Hf2VC3 (Immm)

Hf2VC3 was modelled from HfC (Fm-3m) by replacing 33.3% of the Hf by V in an ordered pattern.

How was it computed?
Structure relaxed by PBEsol in the program GPAW. Relaxed separately: the machine-learned potential PET-OMat-S.

Computing times, on virtual CPUs of a shared server
Method | k-points | One run
PBEsol (GPAW) | 12×12×12 | 3.6 min on 6 CPUs
r2SCAN (VASP) | 12×12×12 | not given
PET-OMat-S | n/a | under 1 s on 1 CPU
One run is the wall time to compute the 6-atom cell from scratch, at fixed geometry with those k-points, plus any analysis of its bands, orbitals and charges, which differs between methods.

The formation energy's elemental references include diamond-cubic C. The plasma energy is the unscreened one, from the bands' slopes on the Fermi surface, which was sampled on a fine grid of its own, and not on the k-mesh. It is not the plasmon's energy, which is shifted by transitions between bands. Among metals that have been measured, Drude fits to optical data mostly come within 10% of such values for simple and noble metals. They are up to about 40% lower for transition metals and their compounds, and lower still for strongly correlated ones. The mean over directions is a root mean square. Spin-orbit coupling can matter with Hf: in tests on metals with 5d elements, it lowered the plasma energy by 5% typically and 17% at most. The product ρλ of resistivity and mean free path follows from the Fermi surface alone, which was sampled on a fine grid of its own, and not on the k-mesh. It assumes one mean free path λ for all electrons, and gives neither ρ nor λ by itself. The smaller it is, the less resistivity a thin film's or wire's surfaces add. As a guide to real films it is rough: among metals that have been measured, fits to resistivity against thickness match it for some, and are larger for most, at times tenfold. The mean over directions is a harmonic one. Spin-orbit coupling can matter with Hf: in tests on W and Pt, it raised ρλ by 10 to 25%.

Where are the atoms?
The crystal is orthorhombic, Immm (No. 71), with a = 3.160 Å, b = 4.489 Å, c = 9.459 Å. Its sites are C 2d (0, 1/2, 0), 4j (1/2, 0, 0.157); V 2a (0, 0, 0); Hf 4i (0, 0, 0.333).

What is known of its stability?
At 0 K, PET-OMat-S finds no imaginary vibration in a supercell of 24 atoms. Its PBEsol energy of mixing from HfC and VC in the Fm-3m structure is +118 meV/atom.

What does the calculation predict?
Method | Formation energy (eV/atom) | Volume per atom (Å³) | Drude plasma energy (mean over directions), in eV | Resistivity times mean free path, ρλ (mean over directions), in 10⁻¹⁶ Ω m²
PBEsol | −0.708 | 11.18 | 4.37 | 12.9
PET-OMat-S | −0.728 | 11.40 | n/a | n/a

It has no band gap in PBEsol.